Relaxed structures: Ta2MnFe

Films of Ta2MnFe with (110) faces were cut to different thicknesses. Each has the bulk's composition, and bare surfaces. The in-plane lattice was held at the bulk's, and all atoms relaxed.

Ta2MnFe (P4/mmm), spin-polarized, relaxed in r2SCAN:
{"group": "P4/mmm", "cell": {"a": 3.056, "c": 6.083}, "sites": [["Fe", "1d", 0.5, 0.5, 0.5], ["Mn", "1c", 0.5, 0.5, 0], ["Ta", "2g", 0, 0, 0.2487]]}

The (110) surface of Ta2MnFe (P4/mmm), 4.3 Å film, spin-polarized, relaxed in r2SCAN:
8
Lattice="6.0829 0 0 0 4.3222 0 0 0 15.1436" pbc="T T F"
Ta 1.548 2.161 6.438
Ta 4.534 2.161 6.438
Mn 0 0 6.678
Fe 3.041 0 6.711
Fe 3.041 2.161 8.432
Mn 0 2.161 8.466
Ta 1.548 0 8.705
Ta 4.534 0 8.705

The (110) surface of Ta2MnFe (P4/mmm), 4.3 Å film, spin-polarized, relaxed in PBEsol:
8
Lattice="6.0217 0 0 0 4.2877 0 0 0 15.1436" pbc="T T F"
Ta 1.497 2.144 6.527
Ta 4.525 2.144 6.527
Mn 0 0 6.694
Fe 3.011 0 6.726
Mn 0 2.144 8.45
Fe 3.011 2.144 8.418
Ta 1.497 0 8.616
Ta 4.525 0 8.616

The (110) surface of Ta2MnFe (P4/mmm), 6.4 Å film, spin-polarized, relaxed in r2SCAN:
12
Lattice="6.0829 0 0 0 4.3222 0 0 0 17.2872" pbc="T T F"
Mn 0 0 6.452
Ta 1.534 2.161 6.452
Ta 4.549 2.161 6.452
Fe 3.041 0 6.633
Ta 1.524 0 8.644
Ta 4.559 0 8.644
Mn 0 2.161 8.644
Fe 3.041 2.161 8.644
Fe 3.041 0 10.654
Mn 0 0 10.836
Ta 1.534 2.161 10.836
Ta 4.549 2.161 10.836

The (110) surface of Ta2MnFe (P4/mmm), 6.4 Å film, spin-polarized, relaxed in PBEsol:
12
Lattice="6.0217 0 0 0 4.2877 0 0 0 17.2872" pbc="T T F"
Ta 1.49 2.144 6.485
Ta 4.532 2.144 6.485
Mn 0 0 6.646
Fe 3.011 0 6.682
Ta 1.502 0 8.644
Ta 4.52 0 8.644
Mn 0 2.144 8.644
Fe 3.011 2.144 8.644
Mn 0 0 10.641
Fe 3.011 0 10.606
Ta 1.49 2.144 10.802
Ta 4.532 2.144 10.802

The (110) surface of Ta2MnFe (P4/mmm), 8.6 Å film, spin-polarized, relaxed in r2SCAN:
16
Lattice="6.0829 0 0 0 4.3222 0 0 0 19.4307" pbc="T T F"
Mn 0 0 6.428
Ta 1.533 2.161 6.46
Ta 4.55 2.161 6.46
Fe 3.041 0 6.611
Ta 1.517 0 8.641
Ta 4.566 0 8.641
Mn 0 2.161 8.583
Fe 3.041 2.161 8.595
Mn 0 0 10.847
Fe 3.041 0 10.835
Ta 1.517 2.161 10.79
Ta 4.566 2.161 10.79
Fe 3.041 2.161 12.82
Ta 1.533 0 12.971
Ta 4.55 0 12.971
Mn 0 2.161 13.003

The (110) surface of Ta2MnFe (P4/mmm), 8.6 Å film, spin-polarized, relaxed in PBEsol:
16
Lattice="6.0217 0 0 0 4.2877 0 0 0 19.4307" pbc="T T F"
Ta 1.487 2.144 6.489
Ta 4.535 2.144 6.489
Mn 0 0 6.679
Fe 3.011 0 6.72
Ta 1.499 0 8.623
Ta 4.522 0 8.623
Mn 0 2.144 8.623
Fe 3.011 2.144 8.633
Mn 0 0 10.808
Fe 3.011 0 10.798
Ta 1.499 2.144 10.808
Ta 4.522 2.144 10.808
Fe 3.011 2.144 12.71
Mn 0 2.144 12.752
Ta 1.487 0 12.941
Ta 4.535 0 12.941
